Relaxed structures: NbWS4

Biaxial strain was applied to NbWS4 in the (0001) plane. Positive strain is tensile. The atoms and the rest of the lattice relaxed, so that the only stress is the imposed one.

NbWS4 (P-6m2), +4.5% biaxial strain in the (0001) plane, relaxed in PBE+D3(BJ):
{"group": "P-6m2", "cell": {"a": 3.372, "c": 11.882}, "sites": [["Nb", "1a", 0, 0, 0], ["S", "2g", 0, 0, 0.3737], ["S", "2h", "1/3", "2/3", 0.1298], ["W", "1d", "1/3", "2/3", 0.5]]}

NbWS4 (P-6m2), +4.5% biaxial strain in the (0001) plane, other dimensions held, relaxed in PBE+D3(BJ):
{"group": "P-6m2", "cell": {"a": 3.372, "c": 12.009}, "sites": [["Nb", "1a", 0, 0, 0], ["S", "2g", 0, 0, 0.3749], ["S", "2h", "1/3", "2/3", 0.1286], ["W", "1d", "1/3", "2/3", 0.5]]}
